Computed properties of Ta5Nb4 (Fmmm)

The starting structure is a calculated one from the Alexandria database (agm005536992).

Our DFT code relaxed the cell in r2SCAN, with our DFT code's soft PAW datasets, plane waves to 500 eV, Gaussian smearing of 0.1 eV. A copy was also relaxed with the hybrid HSE06 (our DFT code), PBEsol (our DFT code) and the machine-learned potential PET-OMAD-S.

Computing times, on virtual CPUs of a shared Intel Xeon server
Method | k-points | One run
r2SCAN (our DFT code) | 7×7×7 | 2 min on 1 CPU
r2SCAN (VASP) | 7×7×7 | not given
PBEsol (our DFT code) | 7×7×7 | 71 s on 1 CPU
OFR2 (VASP) | 7×7×7 | not given
r2SCAN+SOC (our DFT code) | 7×7×7 | 3.5 min on 2 CPUs
HSE06 (our DFT code) | 7×7×7 | 80 s on 8 CPUs
PET-OMAD-S | n/a | under 1 s on 1 CPU
One run is the wall time to compute the 9-atom cell from scratch, at fixed geometry with those k-points, plus any analysis of its bands, orbitals and charges, which differs between methods.

HSE06 tends to make a metal's bands too wide and its moments too large, so a GGA is often nearer to measurement. The density of states is a broadened average over interpolated bands, and can be 20% or more from the value at the Fermi level itself. The k-mesh alone can make changes of about 3% in the density of states, so its trend here is hardly resolved.

The crystal is orthorhombic (Fmmm). Its primitive cell in fractional coordinates:
a, b, c = 4.669, 5.481, 7.39 Å; α, β, γ = 82.27°, 108.41°, 115.21°
Nb 0.6659 0.6621 0.6696
Nb 0.3341 0.3379 0.3304
Nb 0.0038 0.3379 0.6696
Nb 0.9962 0.6621 0.3304
Ta 0 0 0
Ta 0.6647 0.3294 0
Ta 0.3353 0.6706 0
Ta 0.6694 0 0.3389
Ta 0.3306 0 0.6611

At 0 K, PBEsol finds no imaginary vibration at the zone centre.

Property | r2SCAN | HSE06 | PBEsol | PET-OMAD-S
Formation energy (eV/atom) | 0.000 | −0.006 | −0.002 | 0.000
Volume per atom (Å³) | 18.04 | 17.99 | 17.61 | 17.62
Bulk modulus (GPa) | n/a | n/a | 196 | 162
Density of states at E_F (states/eV per atom) | 1.27 | 1.03 | 1.37 | n/a
Shear modulus (GPa) | n/a | n/a | 56 | 23
Debye temperature from elasticity (K) | n/a | n/a | 263 | 171
Highest phonon at Γ (cm⁻¹) | n/a | n/a | 194 | 167

It has no band gap in r2SCAN, and the states at the Fermi level are mainly Ta d and Nb d. It has none in HSE06 either.